PbGeCO6 (P2)

This crystal was modelled from SnGeSiO6 (P2; itself made from SiO2 by substitution) by replacing Si by C, then replacing Sn by Pb.

How was it computed?
Structure relaxed by PBE in the program VASP. Also run on that structure: the hybrid HSE06 (VASP). Relaxed separately: the machine-learned potential SevenNet-0.

Computing times, on virtual CPUs of a shared server
Method | k-points | One run
PBE (VASP) | 7×5×7 | 4.4 min on 1 CPU
LAK (VASP) | 7×5×7 | 4.8 min on 2 CPUs
HSE06 (VASP) | 3×2×3 | 6.9 min on 2 CPUs
SevenNet-0 | n/a | under 1 s on 1 CPU
One run is the wall time to compute the 9-atom cell from scratch, at fixed geometry with those k-points, plus any analysis of its bands, orbitals and charges, which differs between methods.

A machine-learned potential finds that this structure, once disturbed, distorts and gains at least 55 meV per atom. Spin-orbit coupling is left out of the properties listed below, though the crystal holds Pb. The formation energy's elemental references include diamond-cubic C.

Where are the atoms?
The crystal is monoclinic (P2). Its primitive cell in POSCAR format:
PbGeCO6
1.0
5.1852 0 -0.3478
0 5.6641 0
-2.9012 0 4.5992
O C Ge Pb
6 1 1 1
Direct
0.9674 0.4722 0.6952
0.2797 0.2032 0.675
0.6913 0.8432 0.8809
0.0326 0.4722 0.3048
0.7203 0.2032 0.325
0.3087 0.8432 0.1191
0 0.3371 0.5
0.5 0.0085 0
0.5 0.6171 0.5

Ge has 4 O at 1.74 to 1.81 Å; Pb has 4 O at 2.12 to 2.16 Å; C has 4 O at 1.40 Å.

What does the calculation predict?
Band gap (eV): PBE gives 0.88, HSE06 gives 2.39
Formation energy (eV/atom): PBE gives −0.987, SevenNet-0 gives −1.013
Volume per atom (Å³): PBE gives 14.37, SevenNet-0 gives 14.85
Harmonic-mean electron mass (m_e): PBE gives 0.713

In PBE the gap is indirect; the valence edge is mainly O p; the conduction edge is mainly O p and Pb s.

What is known of its stability?
At 0 K, SevenNet-0 finds it unstable, with imaginary vibration at the zone centre (down to 122i cm⁻¹).